Relaxed structures: Ga3Al2Sb5

In Ga3Al2Sb5, every Ga atom was replaced by B or In. Each began in the structure of Ga3Al2Sb5, and the atoms and the lattice relaxed within its symmetry.

Ga3Al2Sb5 (C2), relaxed in PBE (VASP):
{"group": "C2", "cell": {"a": 13.914, "b": 6.222, "c": 9.839, "beta": 134.99}, "sites": [["Al", "4c", 0.0999, 0.4997, 0.7998], ["Ga", "2a", 0, 0.0002, 0], ["Ga", "4c", 0.2003, 0.0001, 0.5999], ["Sb", "2b", 0, 0.2487, 0.5], ["Sb", "4c", 0.1002, 0.7506, 0.3001], ["Sb", "4c", 0.1999, 0.2501, 0.1004]]}

In3Al2Sb5 (C2), relaxed in r2SCAN (VASP):
{"group": "C2", "cell": {"a": 14.292, "b": 6.402, "c": 10.106, "beta": 134.91}, "sites": [["Al", "4c", 0.1993, 0.0005, 0.5964], ["In", "2a", 0, 0.9998, 0], ["In", "4c", 0.0966, 0.4999, 0.7937], ["Sb", "2b", 0, 0.7756, 0.5], ["Sb", "4c", 0.1122, 0.2501, 0.3148], ["Sb", "4c", 0.2044, 0.7368, 0.1116]]}

In3Al2Sb5 (C2), relaxed in PBE (VASP):
{"group": "C2", "cell": {"a": 14.436, "b": 6.467, "c": 10.208, "beta": 134.9}, "sites": [["Al", "4c", 0.1993, 0.0007, 0.5962], ["In", "2a", 0, 0.9995, 0], ["In", "4c", 0.0964, 0.4999, 0.7933], ["Sb", "2b", 0, 0.7766, 0.5], ["Sb", "4c", 0.1126, 0.2501, 0.3152], ["Sb", "4c", 0.2046, 0.7363, 0.112]]}

In3Al2Sb5 (C2), held on the lattice of Ga3Al2Sb5, relaxed in r2SCAN (VASP):
{"group": "C2", "cell": {"a": 13.764, "b": 6.156, "c": 9.733, "beta": 134.99}, "sites": [["Al", "4c", 0.1033, 0.5002, 0.8033], ["In", "2a", 0, 0.0009, 0], ["In", "4c", 0.1954, 0.9996, 0.5988], ["Sb", "2b", 0, 0.2787, 0.5], ["Sb", "4c", 0.093, 0.7352, 0.2968], ["Sb", "4c", 0.203, 0.2502, 0.0908]]}

In3Al2Sb5 (C2), held on the lattice of Ga3Al2Sb5, relaxed in PBE (VASP):
{"group": "C2", "cell": {"a": 13.914, "b": 6.222, "c": 9.839, "beta": 134.99}, "sites": [["Al", "4c", 0.1035, 0.5003, 0.8035], ["In", "2a", 0, 0.0006, 0], ["In", "4c", 0.1951, 0.9996, 0.5986], ["Sb", "2b", 0, 0.2796, 0.5], ["Sb", "4c", 0.0929, 0.7347, 0.2968], ["Sb", "4c", 0.203, 0.2503, 0.0906]]}
